Trigonal BaSrCa2O2Se2 from first principles

BaSrCa2O2Se2 was built from BaSrCd2O2S2 (P3m1) by replacing Cd by Ca, then replacing S by Se.

Method
We optimised the atoms and lattice with plane-wave HSE06 in our DFT code, keeping the symmetry. For comparison we relaxed it with r2SCAN (our DFT code) and the machine-learned potential MACE-MPA-0.

Computing times, on virtual CPUs of a shared AMD EPYC server
Method | k-points | One run
HSE06 (our DFT code) | 7×7×2 | 66 s on 2 CPUs
r2SCAN (our DFT code) | 7×7×2 | 36 s on 1 CPU
r2SCAN+D3(BJ) (our DFT code) | 7×7×2 | 26 s on 1 CPU
TASK (VASP) | 7×7×2 | not given
HSE06+BSE (VASP) | 7×7×2 | not given
MACE-MPA-0 | n/a | under 1 s on 1 CPU
One run is the wall time to compute the 8-atom cell from scratch, at fixed geometry with those k-points, plus any analysis of its bands, orbitals and charges, which differs between methods. The time of a method with +BSE in its name includes its semilocal bands and screening, but not the run whose gap it borrows.

Structure
The crystal is trigonal (P3m1). Its primitive cell in POSCAR format:
BaSrCa2O2Se2
1.0
4.2675 0 0
-2.1338 3.6958 0
0 0 13.3367
O Se Sr Ca Ba
2 2 1 2 1
Direct
0.6667 0.3333 0.44
0.6667 0.3333 0.9273
0 0 0.6665
0.3333 0.6667 0.1795
0.3333 0.6667 0.5028
0.6667 0.3333 0.2807
0.6667 0.3333 0.7675
0 0 0.0001

Ba has 3 O at 2.65 Å; Sr has 3 O at 2.60 and 3 Se at 3.29 Å; Ca has 1 O at 2.12 to 2.13 and 3 Se at 2.81 Å.

Properties
Property | Method and value
Band gap (eV) | HSE06 gives 3.63, r2SCAN gives 3.19
Formation energy (eV/atom) | HSE06 gives −2.371, r2SCAN gives −2.518, MACE-MPA-0 gives −2.316
Volume per atom (Å³) | HSE06 gives 26.29, r2SCAN gives 26.29, MACE-MPA-0 gives 26.86
Bulk modulus (GPa) | MACE-MPA-0 gives 43
Harmonic-mean electron mass (m_e) | r2SCAN gives 0.361

In HSE06 the gap is direct. TASK in the program VASP disagrees on the band gap, giving 4.83 eV. TASK in the program GPAW has no result, as it didn't converge within the allowed steps. The hybrid MN12-SX in the program VASP has no result, as it failed a test of convergence. Excitons were added by the Bethe-Salpeter equation (HSE06+BSE, in VASP), on PBEsol bands moved rigidly to the gap of HSE06. The equation's k-mesh and limited bands can put its refractive index 5% off, or 10% near the absorption edge. HSE06's gap is often 1 to 3 eV too narrow in a wide-gap crystal, and about 1 eV in a thin film, which puts the excitons too low by as much, and an index up to 15% too high. In HSE06+BSE, the mean refractive index at 589 nm is 2.29.

Stability
At 0 K, HSE06 finds no imaginary vibration at the zone centre.